Trigonal BaMgHg2Al2 from first principles

BaMgHg2Al2 was built from BaMgAu2Al2 (P-3m1) by replacing Au by Hg.

Method
We optimised the atoms and lattice with plane-wave r2SCAN in our DFT code, keeping the symmetry. For comparison we relaxed it with PBEsol (our DFT code), r2SCAN+SOC (our DFT code) and the hybrid HISS+SOC (our DFT code).

Computing times, on virtual CPUs of a shared AMD EPYC server
Method | k-points | One run
r2SCAN (our DFT code) | 11×11×5 | 66 s on 1 CPU
r2SCAN (VASP) | 11×11×5 | not given
PBEsol (our DFT code) | 11×11×5 | 42 s on 1 CPU
r2SCAN+SOC (our DFT code) | 11×11×5 | 1.8 min on 4 CPUs
r2SCAN-L (VASP) | 11×11×5 | not given
HSE06 (our DFT code) | 9×9×4 | 48 s on 6 CPUs
HISS+SOC (our DFT code) | 9×9×4 | 2.4 min on 16 CPUs
One run is the wall time to compute the 6-atom cell from scratch, at fixed geometry with those k-points, plus any analysis of its bands, orbitals and charges, which differs between methods.

HISS+SOC tends to make a metal's bands too wide and its moments too large, so a GGA is often nearer to measurement. HISS is a doubly range-separated hybrid on PBE, with exact exchange only at middle range. The density of states is a broadened average over interpolated bands, and can be 20% or more from the value at the Fermi level itself.

Properties
Property | Method and value
Formation energy (eV/atom) | r2SCAN gives −0.304, PBEsol gives −0.322, r2SCAN+SOC gives −0.364
Volume per atom (Å³) | r2SCAN gives 24.96, PBEsol gives 24.29, r2SCAN+SOC gives 24.70, HISS+SOC gives 24.72
Bulk modulus (GPa) | PBEsol gives 51
Density of states at E_F (states/eV per atom) | r2SCAN gives 0.41, PBEsol gives 0.43, r2SCAN+SOC gives 0.40, HISS+SOC gives 0.33
Shear modulus (GPa) | PBEsol gives 24
Debye temperature from elasticity (K) | PBEsol gives 210
Highest phonon at Γ (cm⁻¹) | r2SCAN gives 251, PBEsol gives 252

It has no band gap in r2SCAN. It has none in HSE06 or HISS+SOC either.

Stability
At 0 K, r2SCAN finds no imaginary vibration at the zone centre.

Structure
{"space_group": "P-3m1 (No. 164)", "abc_angstrom": [4.625, 4.625, 8.084], "angles": [90, 90, 120], "sites": [["Mg", "1b", 0, 0, 0.5], ["Al", "2d", 0.6667, 0.3333, 0.3062], ["Ba", "1a", 0, 0, 0], ["Hg", "2d", 0.3333, 0.6667, 0.3083]]}